Relaxed structures: KAlMo2O8

In KAlMo2O8 at 1.5 GPa, every K atom was replaced by Na, Ag or Cs. Each began in the structure of KAlMo2O8, and the atoms and the lattice relaxed at 1.5 GPa within its symmetry.

NaAlMo2O8 (P-3m1), at 1.5 GPa, relaxed in PBEsol (VASP):
{"group": "P-3m1", "cell": {"a": 5.529, "c": 6.158}, "sites": [["Al", "1a", 0, 0, 0], ["Mo", "2d", "1/3", "2/3", 0.7277], ["Na", "1b", 0, 0, 0.5], ["O", "2d", "1/3", "2/3", 0.448], ["O", "6i", 0.1568, 0.3136, 0.8172]]}

AgAlMo2O8 (P-3m1), at 1.5 GPa, relaxed in PBEsol (VASP):
{"group": "P-3m1", "cell": {"a": 5.543, "c": 6.14}, "sites": [["Ag", "1b", 0, 0, 0.5], ["Al", "1a", 0, 0, 0], ["Mo", "2d", "1/3", "2/3", 0.7243], ["O", "2d", "1/3", "2/3", 0.444], ["O", "6i", 0.1575, 0.315, 0.8179]]}

CsAlMo2O8 (P-3m1), at 1.5 GPa, relaxed in PBEsol (VASP):
{"group": "P-3m1", "cell": {"a": 5.557, "c": 7.646}, "sites": [["Al", "1a", 0, 0, 0], ["Cs", "1b", 0, 0, 0.5], ["Mo", "2d", "1/3", "2/3", 0.7841], ["O", "2d", "1/3", "2/3", 0.5582], ["O", "6i", 0.1579, 0.3158, 0.8555]]}
